Relaxed structures: Ga2AlP3

The amount of Si in Ga2AlP3 was varied, by putting it in place of one Ga atom (site 2 of 2) in cells of 24 and 12 atoms. In each cell the atoms and the lattice relaxed.

Si substituting for Ga (site 2 of 2) in Ga2AlP3 (P3m1), 12.5% Si, spin-polarized, relaxed in PBEsol (VASP):
{"group": "P3m1", "cell": {"a": 7.715, "c": 9.34}, "sites": [["Al", "1c", "2/3", "1/3", 0.3292], ["Al", "3d", 0.165, 0.33, 0.334], ["Ga", "1b", "1/3", "2/3", 0.0038], ["Ga", "3d", 0.3347, 0.1674, 0.9961], ["Ga", "3d", 0.5017, 0.0034, 0.667], ["P", "1a", 0, 0, 0.909], ["P", "1b", "1/3", "2/3", 0.2577], ["P", "1c", "2/3", "1/3", 0.582], ["P", "3d", 0.0014, 0.5007, 0.9173], ["P", "3d", 0.1629, 0.3257, 0.5884], ["P", "3d", 0.3319, 0.1659, 0.2482], ["Si", "1a", 0, 0, 0.6651]]}

Si substituting for Ga (site 2 of 2) in Ga2AlP3 (P3m1), 25% Si, relaxed in PBEsol (VASP):
12
Lattice="0 1.9377 -3.3563 0 1.9377 3.3563 18.392 0 0" pbc="T T T"
Al 3.169 1.938 -1.119
P 5.542 1.938 -1.119
Al 12.184 1.938 -1.119
P 14.548 1.938 -1.119
Ga 0.06 0 0
P 2.423 0 0
Ga 9.043 0 0
P 11.403 0 0
Si 6.062 1.938 1.119
P 8.312 1.938 1.119
Ga 15.327 1.938 1.119
P 17.68 1.938 1.119
